Crystal record: BaPd2SnSb (P4/nmm)

The starting structure is a calculated one from the Open Quantum Materials Database.

Our DFT code relaxed the cell in r2SCAN, with our DFT code's soft PAW datasets, plane waves to 500 eV, Gaussian smearing of 0.1 eV. That geometry also served for the hybrid HSE06 (our DFT code). A copy was also relaxed with PBEsol (our DFT code) and the machine-learned potential PET-MAD-S 1.6.

Computing times, on virtual CPUs of a shared AMD EPYC server
Method | k-points | One run
r2SCAN (our DFT code) | 7×7×3 | 71 s on 1 CPU
r2SCAN (VASP) | 7×7×3 | not given
PBEsol (our DFT code) | 7×7×3 | 42 s on 1 CPU
MS-PBEl (VASP) | 7×7×3 | not given
r2SCAN+SOC (our DFT code) | 7×7×3 | 1.8 min on 4 CPUs
HSE06 (our DFT code) | 7×7×3 | 88 s on 8 CPUs
HISS (our DFT code) | 7×7×3 | 72 s on 8 CPUs
PET-MAD-S 1.6 | n/a | under 1 s on 1 CPU
PBEsol+DMFT (w2dynamics) | 8×8×4 | not given
One run is the wall time to compute the 10-atom cell from scratch, at fixed geometry with those k-points, plus any analysis of its bands, orbitals and charges, which differs between methods. DMFT's k-points and times are for primitive cells, which can have fewer atoms, and one run covers its bands and all the iterations of its loop.

HSE06 tends to make a metal's bands too wide and its moments too large, so a GGA is often nearer to measurement. The density of states is a broadened average over interpolated bands, and can be 20% or more from the value at the Fermi level itself.

Formation energy (eV/atom): r2SCAN gives −0.836, PBEsol gives −0.810, PET-MAD-S 1.6 gives −0.840
Volume per atom (Å³): r2SCAN gives 24.35, PBEsol gives 23.55, PET-MAD-S 1.6 gives 24.42
Bulk modulus (GPa): PET-MAD-S 1.6 gives 71
Density of states at E_F (states/eV per atom): r2SCAN gives 0.46, HSE06 gives 0.39, PBEsol gives 0.49

It has no band gap in r2SCAN. It has none in HSE06 or HISS either. With 9×9×4 k-points in place of 7×7×3, r2SCAN gives a density of states at E_F of 0.50 states/eV per atom. Dynamical mean-field theory (PBEsol+DMFT in w2dynamics; U = 5.1 eV and J = 0.7 eV on Pd d; a static U of 2 eV on Sb p) describes the paramagnet at 600 K. Such results depend on U and J, and some true Mott insulators stay metals. The paramagnet is a Fermi liquid. It has a mass enhancement of 1.0 and no large unscreened d moment.

At 0 K, PBEsol finds a vibration that is very soft or unstable.

The crystal is tetragonal (P4/nmm). Its primitive cell in JSON:
{"lattice_angstrom": [[4.7126, 0.0, 0.0], [0.0, 4.7126, 0.0], [0.0, 0.0, 10.9645]], "species": ["Pd", "Pd", "Pd", "Pd", "Sn", "Sn", "Sb", "Sb", "Ba", "Ba"], "fractional": [[0.0, 0.0, 0.0], [0.5, 0.5, 0.0], [0.5, 0.0, 0.6272], [0.0, 0.5, 0.3728], [0.0, 0.0, 0.5], [0.5, 0.5, 0.5], [0.5, 0.0, 0.877], [0.0, 0.5, 0.123], [0.5, 0.0, 0.2429], [0.0, 0.5, 0.7571]]}